Relaxed structures: NiMnSb2O8

In NiMnSb2O8, every Mn atom was replaced by Ti or Fe. Each began in the structure of NiMnSb2O8, and the atoms and the lattice relaxed within its symmetry.

NiTiSb2O8 (Cmmm), spin-polarized, relaxed in PBEsol (VASP):
{"group": "Cmmm", "cell": {"a": 6.482, "b": 6.649, "c": 6.144}, "sites": [["Ni", "2d", 0, 0, 0.5], ["O", "4i", 0, 0.3037, 0], ["O", "4j", 0, 0.3039, 0.5], ["O", "8o", 0.1951, 0, 0.2376], ["Sb", "4l", 0, 0.5, 0.2525], ["Ti", "2a", 0, 0, 0]]}

NiFeSb2O8 (Cmmm), spin-polarized, relaxed in PBEsol (VASP):
{"group": "Cmmm", "cell": {"a": 6.311, "b": 6.425, "c": 6.208}, "sites": [["Fe", "2a", 0, 0, 0], ["Ni", "2d", 0, 0, 0.5], ["O", "4i", 0, 0.2955, 0], ["O", "4j", 0, 0.3013, 0.5], ["O", "8o", 0.1858, 0, 0.2389], ["Sb", "4l", 0, 0.5, 0.25]]}
